Relaxed structures: InGaSSe

A second layer was laid on a sheet of InGaSSe, in different stackings. The atoms and the in-plane lattice relaxed, and the threefold axis kept the layers from sliding.

A sheet of InGaSSe, relaxed in PBE+D3(BJ) (VASP):
4
Lattice="3.8175 0 0 -1.9087 3.306 0 0 0 18.0074" pbc="T T F"
S 0 0 6.497
In 0 2.204 7.721
Ga 0 2.204 10.348
Se 0 0 11.519

A sheet of InGaSSe, two layers, parallel, S over Se, relaxed in PBE+D3(BJ) (VASP):
8
Lattice="3.8142 0 0 -1.9071 3.3032 0 0 0 26.744" pbc="T T F"
S 0 0 6.505
In 0 2.202 7.73
Ga 0 2.202 10.356
Se 0 0 11.527
S 0 0 15.212
In 0 2.202 16.436
Ga 0 2.202 19.062
Se 0 0 20.234

A sheet of InGaSSe, two layers, parallel, S over a hollow, relaxed in PBE+D3(BJ) (VASP):
8
Lattice="3.8197 0 0 -1.9099 3.308 0 0 0 26.044" pbc="T T F"
S 0 0 6.5
In 0 2.205 7.722
Ga 0 2.205 10.349
Se 0 0 11.513
S 1.91 1.103 14.525
In 0 0 15.743
Ga 0 0 18.37
Se 1.91 1.103 19.539

A sheet of InGaSSe, two layers, turned 180°, S over Ga, relaxed in PBE+D3(BJ) (VASP):
8
Lattice="3.8185 0 0 -1.9092 3.3069 0 0 0 26.044" pbc="T T F"
S 0 0 6.477
In 0 2.205 7.7
Ga 0 2.205 10.327
Se 0 0 11.492
S 0 2.205 14.547
In 0 0 15.765
Ga 0 0 18.392
Se 0 2.205 19.561

A sheet of InGaSSe, two layers, turned 180°, S over Se, relaxed in PBE+D3(BJ) (VASP):
8
Lattice="3.8142 0 0 -1.9071 3.3032 0 0 0 26.744" pbc="T T F"
S 0 0 6.506
In 0 2.202 7.731
Ga 0 2.202 10.358
Se 0 0 11.529
S 0 0 15.21
In 1.907 1.101 16.434
Ga 1.907 1.101 19.061
Se 0 0 20.232
